Computed properties of Zr6NiInGa (P-6)

Zr6NiInGa was modelled from Zr6CoIn2 (P-62m) by replacing Co by Ni, then replacing 50% of the In by Ga in an ordered pattern.

How was it computed?
Our DFT code relaxed the cell in r2SCAN, with our DFT code's soft PAW datasets, plane waves to 500 eV, Gaussian smearing of 0.1 eV. A copy was also relaxed with the hybrid HSE06 (our DFT code), PBEsol (our DFT code) and the machine-learned potential PET-OMat-S.

Computing times, on virtual CPUs of a shared AMD EPYC server
Method | k-points | One run
r2SCAN (our DFT code) | 4×4×9 | 58 s on 1 CPU
PBEsol (our DFT code) | 4×4×9 | 31 s on 1 CPU
OFR2 (VASP) | 4×4×9 | not given
MS2 (GPAW) | 4×4×9 | not given
HSE06 (our DFT code) | 4×4×9 | 1.8 min on 4 CPUs
HSE12 (our DFT code) | 4×4×9 | 2 min on 4 CPUs
PET-OMat-S | n/a | under 1 s on 1 CPU
One run is the wall time to compute the 9-atom cell from scratch, at fixed geometry with those k-points, plus any analysis of its bands, orbitals and charges, which differs between methods.

The properties listed below are for a state with no moment on Ni. HSE06 tends to make a metal's bands too wide and its moments too large, so a GGA is often nearer to measurement. The density of states is a broadened average over interpolated bands, and can be 20% or more from the value at the Fermi level itself.

What does the calculation predict?
Property | r2SCAN | HSE06 | PBEsol | PET-OMat-S
Formation energy (eV/atom) | −0.395 | −0.380 | −0.373 | −0.349
Volume per atom (Å³) | 20.78 | 20.74 | 20.07 | 20.81
Bulk modulus (GPa) | n/a | 113 | 113 | 98
Density of states within 0.4 eV of E_F (states/eV per atom) | 1.06 | 0.85 | 1.11 | n/a
Shear modulus (GPa) | n/a | 60 | 50 | 43
Debye temperature from elasticity (K) | n/a | 352 | 321 | 301

It has no band gap in r2SCAN, and the states at the Fermi level are mainly Zr d. It has none in HSE06 or HSE12 either.

What is known of its stability?
At 0 K, r2SCAN finds no imaginary vibration at the zone centre.

Where are the atoms?
The crystal is hexagonal (P-6). Its primitive cell in fractional coordinates:
a, b, c = 7.958, 7.958, 3.41 Å; α, β, γ = 90°, 90°, 120°
Ni 0 0 0
Zr 0.3931 0.9843 0
Zr 0.5912 0.6069 0
Zr 0.0157 0.4088 0
Zr 0.7504 0.9979 0.5
Zr 0.2475 0.2496 0.5
Zr 0.0021 0.7525 0.5
Ga 0.3333 0.6667 0.5
In 0.6667 0.3333 0.5